Relaxed structures: KPb2C2O6F

Sheets with different numbers of (0001) layers were taken from layered KPb2C2O6F, stacked as in the bulk. Each sheet stands free in vacuum, and its atoms and in-plane lattice relaxed.

KPb2C2O6F (P63/mmc), relaxed in HSE06+D3 (VASP):
{"group": "P6_3/mmc", "cell": {"a": 5.296, "c": 14.078}, "sites": [["C", "4e", 0, 0, 0.1067], ["F", "2d", "1/3", "2/3", 0.75], ["K", "2c", "1/3", "2/3", 0.25], ["O", "12k", 0.1402, 0.2803, 0.1063], ["Pb", "4f", "1/3", "2/3", 0.5843]]}

KPb2C2O6F (P63/mmc), relaxed in rVV10 (VASP):
{"group": "P6_3/mmc", "cell": {"a": 5.35, "c": 13.919}, "sites": [["C", "4e", 0, 0, 0.1061], ["F", "2d", "1/3", "2/3", 0.75], ["K", "2c", "1/3", "2/3", 0.25], ["O", "12k", 0.1409, 0.2817, 0.1055], ["Pb", "4f", "1/3", "2/3", 0.5802]]}

KPb2C2O6F (P63/mmc), relaxed in r2SCAN+D3(BJ) (our DFT code):
{"group": "P6_3/mmc", "cell": {"a": 5.28, "c": 13.831}, "sites": [["C", "4e", 0, 0, 0.1059], ["F", "2d", "1/3", "2/3", 0.75], ["K", "2c", "1/3", "2/3", 0.25], ["O", "12k", 0.1407, 0.2815, 0.1054], ["Pb", "4f", "1/3", "2/3", 0.5813]]}

KPb2C2O6F (P63/mmc), relaxed in LDA (our DFT code):
{"group": "P6_3/mmc", "cell": {"a": 5.207, "c": 13.484}, "sites": [["C", "4e", 0, 0, 0.105], ["F", "2d", "1/3", "2/3", 0.75], ["K", "2c", "1/3", "2/3", 0.25], ["O", "12k", 0.1424, 0.2848, 0.1044], ["Pb", "4f", "1/3", "2/3", 0.5786]]}

KPb2C2O6F (P63/mmc), relaxed in r2SCAN+rVV10 (our DFT code):
{"group": "P6_3/mmc", "cell": {"a": 5.272, "c": 13.753}, "sites": [["C", "4e", 0, 0, 0.1057], ["F", "2d", "1/3", "2/3", 0.75], ["K", "2c", "1/3", "2/3", 0.25], ["O", "12k", 0.141, 0.2821, 0.1052], ["Pb", "4f", "1/3", "2/3", 0.5803]]}

A sheet of KPb2C2O6F (P63/mmc), 1 layer, relaxed in HSE06+D3 (VASP):
12
Lattice="5.2575 0 0 -2.6287 4.5531 0 0 0 17.7217" pbc="T T F"
Pb 2.629 1.518 6.551
C 0 0 6.843
O 0 1.284 6.836
O -1.516 3.911 6.836
O 1.516 3.911 6.836
F 2.629 1.518 8.861
K 0 3.035 8.861
C 0 0 10.879
O 0 1.284 10.886
O -1.516 3.911 10.886
O 1.516 3.911 10.886
Pb 2.629 1.518 11.171

A sheet of KPb2C2O6F (P63/mmc), 1 layer, relaxed in rVV10 (VASP):
12
Lattice="5.3036 0 0 -2.6518 4.593 0 0 0 17.7217" pbc="T T F"
Pb 2.652 1.531 6.525
C 0 0 6.846
O 0 1.304 6.836
O -1.523 3.941 6.836
O 1.523 3.941 6.836
F 2.652 1.531 8.861
K 0 3.062 8.861
C 0 0 10.876
O 0 1.304 10.886
O -1.523 3.941 10.886
O 1.523 3.941 10.886
Pb 2.652 1.531 11.197

A sheet of KPb2C2O6F (P63/mmc), 1 layer, relaxed in r2SCAN+D3(BJ) (our DFT code):
12
Lattice="5.2347 0 0 -2.6173 4.5333 0 0 0 17.7217" pbc="T T F"
Pb 2.617 1.511 6.558
C 0 0 6.874
O 0 1.286 6.866
O -1.504 3.891 6.866
O 1.504 3.891 6.866
F 2.617 1.511 8.861
K 0 3.022 8.861
C 0 0 10.847
O 0 1.286 10.855
O -1.504 3.891 10.855
O 1.504 3.891 10.855
Pb 2.617 1.511 11.164

A sheet of KPb2C2O6F (P63/mmc), 1 layer, relaxed in LDA (our DFT code):
12
Lattice="5.1502 0 0 -2.5751 4.4602 0 0 0 17.7217" pbc="T T F"
Pb 2.575 1.487 6.59
C 0 0 6.911
O 0 1.282 6.903
O -1.465 3.819 6.903
O 1.465 3.819 6.903
F 2.575 1.487 8.861
K 0 2.973 8.861
C 0 0 10.81
O 0 1.282 10.819
O -1.465 3.819 10.819
O 1.465 3.819 10.819
Pb 2.575 1.487 11.132

A sheet of KPb2C2O6F (P63/mmc), 1 layer, relaxed in r2SCAN+rVV10 (our DFT code):
12
Lattice="5.222 0 0 -2.611 4.5224 0 0 0 17.7217" pbc="T T F"
Pb 2.611 1.507 6.56
C 0 0 6.885
O 0 1.286 6.876
O -1.497 3.879 6.876
O 1.497 3.879 6.876
F 2.611 1.507 8.861
K 0 3.015 8.861
C 0 0 10.837
O 0 1.286 10.845
O -1.497 3.879 10.845
O 1.497 3.879 10.845
Pb 2.611 1.507 11.161

A sheet of KPb2C2O6F (P63/mmc), 2 layers, relaxed in HSE06+D3 (VASP):
24
Lattice="5.2763 0 0 -2.6382 4.5694 0 0 0 24.6884" pbc="T T F"
Pb 2.638 1.523 6.499
C 0 0 6.795
O 0 1.285 6.788
O -1.526 3.927 6.788
O 1.526 3.927 6.788
F 2.638 1.523 8.787
K 0 3.046 8.79
C 0 0 10.839
O 0 1.285 10.846
O -1.525 3.927 10.846
O 1.525 3.927 10.846
Pb 2.638 1.523 11.147
Pb 0 3.046 13.542
C 0 0 13.849
O 1.113 0.643 13.843
O 4.163 0.643 13.843
O 2.638 3.284 13.843
K 2.638 1.523 15.898
F 0 3.046 15.901
C 0 0 17.893
O 1.113 0.642 17.9
O 4.164 0.642 17.9
O 2.638 3.285 17.9
Pb 0 3.046 18.19

A sheet of KPb2C2O6F (P63/mmc), 2 layers, relaxed in rVV10 (VASP):
24
Lattice="5.3264 0 0 -2.6632 4.6128 0 0 0 24.6884" pbc="T T F"
Pb 2.663 1.538 6.517
C 0 0 6.835
O 0 1.304 6.825
O -1.534 3.961 6.825
O 1.534 3.961 6.825
F 2.663 1.538 8.835
K 0 3.075 8.824
C 0 0 10.863
O 0 1.305 10.872
O -1.533 3.96 10.872
O 1.533 3.96 10.872
Pb 2.663 1.538 11.223
Pb 0 3.075 13.465
C 0 0 13.825
O 1.13 0.653 13.817
O 4.196 0.653 13.817
O 2.663 3.307 13.817
K 2.663 1.538 15.865
F 0 3.075 15.854
C 0 0 17.854
O 1.129 0.652 17.863
O 4.197 0.652 17.863
O 2.663 3.309 17.863
Pb 0 3.075 18.172

A sheet of KPb2C2O6F (P63/mmc), 2 layers, relaxed in r2SCAN+D3(BJ) (our DFT code):
24
Lattice="5.2579 0 0 -2.6289 4.5535 0 0 0 24.6884" pbc="T T F"
Pb 2.629 1.518 6.579
C 0 0 6.901
O 0 1.286 6.893
O -1.515 3.91 6.893
O 1.515 3.91 6.893
F 2.629 1.518 8.857
K 0 3.036 8.863
C 0 0 10.883
O 0 1.287 10.89
O -1.515 3.91 10.89
O 1.515 3.91 10.89
Pb 2.629 1.518 11.22
Pb 0 3.036 13.468
C 0 0 13.805
O 1.114 0.643 13.798
O 4.143 0.643 13.798
O 2.629 3.267 13.798
K 2.629 1.518 15.825
F 0 3.036 15.831
C 0 0 17.788
O 1.114 0.643 17.795
O 4.144 0.643 17.795
O 2.629 3.267 17.795
Pb 0 3.036 18.109

A sheet of KPb2C2O6F (P63/mmc), 2 layers, relaxed in LDA (our DFT code):
24
Lattice="5.1801 0 0 -2.59 4.4861 0 0 0 24.6884" pbc="T T F"
Pb 2.59 1.495 6.705
C 0 0 7.022
O 0 1.282 7.014
O -1.479 3.845 7.014
O 1.479 3.845 7.014
K 0 2.991 8.945
F 2.59 1.495 8.955
C 0 0 10.93
O 0 1.284 10.938
O -1.478 3.844 10.938
O 1.478 3.844 10.938
Pb 2.59 1.495 11.289
Pb 0 2.991 13.399
C 0 0 13.759
O 1.112 0.642 13.751
O 4.068 0.642 13.751
O 2.59 3.202 13.751
K 2.59 1.495 15.743
F 0 2.991 15.733
C 0 0 17.667
O 1.111 0.641 17.674
O 4.069 0.641 17.674
O 2.59 3.204 17.674
Pb 0 2.991 17.983

A sheet of KPb2C2O6F (P63/mmc), 2 layers, relaxed in r2SCAN+rVV10 (our DFT code):
24
Lattice="5.2479 0 0 -2.624 4.5448 0 0 0 24.6884" pbc="T T F"
Pb 2.624 1.515 6.602
C 0 0 6.93
O 0 1.286 6.922
O -1.51 3.902 6.922
O 1.51 3.902 6.922
F 2.624 1.515 8.877
K 0 3.03 8.882
C 0 0 10.893
O 0 1.288 10.901
O -1.509 3.901 10.901
O 1.509 3.901 10.901
Pb 2.624 1.515 11.239
Pb 0 3.03 13.45
C 0 0 13.795
O 1.115 0.644 13.788
O 4.133 0.644 13.788
O 2.624 3.257 13.788
K 2.624 1.515 15.807
F 0 3.03 15.812
C 0 0 17.758
O 1.114 0.643 17.767
O 4.134 0.643 17.767
O 2.624 3.258 17.767
Pb 0 3.03 18.087
